Relaxed structures: Mg3ZnO4

Biaxial strain was applied to Mg3ZnO4 in the (10-10) plane. Positive strain is tensile. Indices refer to the conventional cell of the ordered crystal (R-3m). On the cubic axes of the simpler crystal in which Mg and Zn aren't told apart, (10-10) is of the type {211}. The atoms and the rest of the lattice relaxed, so that the only stress is the imposed one.

Mg3ZnO4 (R-3m), -0.75% biaxial strain in the (10-10) plane, relaxed in PBEsol (Quantum ESPRESSO) (doubtful):
{"group": "C2/m", "cell": {"a": 5.202, "b": 2.971, "c": 9.823, "beta": 100.03}, "sites": [["Mg", "2d", 0, 0.5, 0.5], ["Mg", "4i", 0.2497, 0, 0.7494], ["O", "4i", 0.1229, 0.5, 0.8711], ["O", "4i", 0.1253, 0, 0.3754], ["Zn", "2a", 0, 0, 0]]}

Mg3ZnO4 (R-3m), -1.5% biaxial strain in the (10-10) plane, relaxed in PBEsol (Quantum ESPRESSO) (doubtful):
{"group": "C2/m", "cell": {"a": 5.226, "b": 2.948, "c": 9.748, "beta": 100.01}, "sites": [["Mg", "2d", 0, 0.5, 0.5], ["Mg", "4i", 0.2497, 0, 0.7494], ["O", "4i", 0.1222, 0.5, 0.8711], ["O", "4i", 0.1253, 0, 0.3754], ["Zn", "2a", 0, 0, 0]]}

Mg3ZnO4 (R-3m), -2.25% biaxial strain in the (10-10) plane, relaxed in PBEsol (Quantum ESPRESSO) (doubtful):
{"group": "C2/m", "cell": {"a": 5.25, "b": 2.926, "c": 9.674, "beta": 100.02}, "sites": [["Mg", "2d", 0, 0.5, 0.5], ["Mg", "4i", 0.2499, 0, 0.7494], ["O", "4i", 0.1218, 0.5, 0.871], ["O", "4i", 0.1253, 0, 0.3754], ["Zn", "2a", 0, 0, 0]]}

Mg3ZnO4 (R-3m), -2.25% biaxial strain in the (10-10) plane, other dimensions held, relaxed in PBEsol (Quantum ESPRESSO) (doubtful):
{"group": "C2/m", "cell": {"a": 5.184, "b": 2.926, "c": 9.682, "beta": 100.28}, "sites": [["Mg", "2d", 0, 0.5, 0.5], ["Mg", "4i", 0.2499, 0.5, 0.2508], ["O", "4i", 0.1231, 0.5, 0.8708], ["O", "4i", 0.1251, 0, 0.3755], ["Zn", "2a", 0, 0, 0]]}
